Relaxed structures: TlGaF6

In TlGaF6, a fraction x of the F atoms was replaced by Cl. Every composition used one cell of 8 atoms with 6 of these sites, and the atoms and the lattice relaxed.

TlGaF6 (R-3), relaxed in TM (VASP):
{"group": "R-3", "cell": {"a": 5.008, "c": 14.242}, "sites": [["F", "18f", 0.0151, 0.6511, 0.0888], ["Ga", "3b", 0, 0, 0.5], ["Tl", "3a", 0, 0, 0]]}

TlGaF6 (R-3), relaxed in BLYP (SIESTA):
{"group": "R-3", "cell": {"a": 5.289, "c": 14.472}, "sites": [["F", "18f", 0.0019, 0.6987, 0.5776], ["Ga", "3b", 0, 0, 0.5], ["Tl", "3a", 0, 0, 0]]}

TlGaCl2F4 (C2/m), relaxed in BLYP (SIESTA) (doubtful: the result may have an error that comes from the set-up or the analysis):
{"group": "C2/m", "cell": {"a": 10.119, "b": 6.54, "c": 5.175, "beta": 118.69}, "sites": [["Cl", "4i", 0.2464, 0, 0.0022], ["F", "8j", 0.0704, 0.2925, 0.3356], ["Ga", "2d", 0, 0.5, 0.5], ["Tl", "2a", 0, 0, 0]]}

TlGaCl3F3 (P1), relaxed in PBEsol (our DFT code) (doubtful: the result may have an error that comes from the set-up or the analysis):
8
Lattice="2.7768 1.2453 5.0775 -3.2052 1.5597 5.2142 0.0584 -3.4974 5.37" pbc="T T T"
Cl -1.146 1.453 6.548
F -0.555 -1.685 6.595
F 1.505 0.008 6.734
Ga -0.015 -0.36 7.776
Cl -2.161 -0.495 8.829
F 0.428 0.929 9.045
Cl 0.674 -2.158 9.255
Tl -0.453 2.69 10.327

TlGaCl3F3 (P1), relaxed in TM (VASP) (doubtful: the result may have an error that comes from the set-up or the analysis):
8
Lattice="2.6439 1.171 5.0019 -3.2563 1.5516 5.2282 0.0188 -3.4384 5.3471" pbc="T T T"
F -0.747 -1.668 6.511
Cl -1.143 1.51 6.533
F 1.398 -0.09 6.667
Ga -0.162 -0.366 7.737
Cl -2.267 -0.433 8.844
F 0.379 0.897 9.03
Cl 0.495 -2.199 9.138
Tl -0.643 2.569 10.29

TlGaCl3F3 (P1), relaxed in BLYP (SIESTA) (doubtful: the result may have an error that comes from the set-up or the analysis):
8
Lattice="2.9283 1.2805 5.2788 -3.3776 1.6478 5.4083 0.0954 -3.6512 5.578" pbc="T T T"
Cl -1.239 1.519 6.818
F -0.538 -1.721 6.869
F 1.589 0.014 7.006
Ga 0.077 -0.419 8.091
Cl -2.266 -0.533 9.108
F 0.424 0.936 9.362
Cl 0.72 -2.247 9.651
Tl -0.454 2.85 10.71

TlGaCl5F (P1), relaxed in PBEsol (our DFT code) (doubtful: the result may have an error that comes from the set-up or the analysis):
8
Lattice="3.0736 1.5884 5.4367 -3.1467 1.634 5.4623 0.0033 -3.5594 5.5578" pbc="T T T"
Cl -0.891 1.555 6.824
Cl -1.019 -1.72 6.972
Cl 2.042 -0.174 7.002
Ga 0.016 -0.074 8.288
F 0.583 1.321 9.413
Cl 0.958 -1.855 9.543
Cl -2.001 -0.141 9.595
Tl -0.005 3.131 10.86

TlGaCl5F (P1), relaxed in BLYP (SIESTA):
8
Lattice="3.2525 1.677 5.6726 -3.343 1.7408 5.702 0.0102 -3.702 5.7788" pbc="T T T"
Tl -3.265 1.653 5.674
Cl -0.924 1.649 7.136
Cl -1.053 -1.742 7.284
Cl 2.161 -0.163 7.289
Ga 0.017 -0.039 8.647
F 0.58 1.375 9.796
Cl 1 -1.875 9.927
Cl -2.141 -0.11 9.985

TlGaCl6 (R-3), relaxed in PBEsol (our DFT code):
{"group": "R-3", "cell": {"a": 6.193, "c": 16.877}, "sites": [["Cl", "18f", 0.0111, 0.6551, 0.0877], ["Ga", "3b", 0, 0, 0.5], ["Tl", "3a", 0, 0, 0]]}

TlGaCl6 (R-3), relaxed in TM (VASP):
{"group": "R-3", "cell": {"a": 6.151, "c": 16.952}, "sites": [["Cl", "18f", 0.0066, 0.3564, 0.0876], ["Ga", "3b", 0, 0, 0.5], ["Tl", "3a", 0, 0, 0]]}

TlGaCl6 (R-3), relaxed in BLYP (SIESTA):
{"group": "R-3", "cell": {"a": 6.549, "c": 17.595}, "sites": [["Cl", "18f", 0.0101, 0.693, 0.4218], ["Ga", "3b", 0, 0, 0.5], ["Tl", "3a", 0, 0, 0]]}
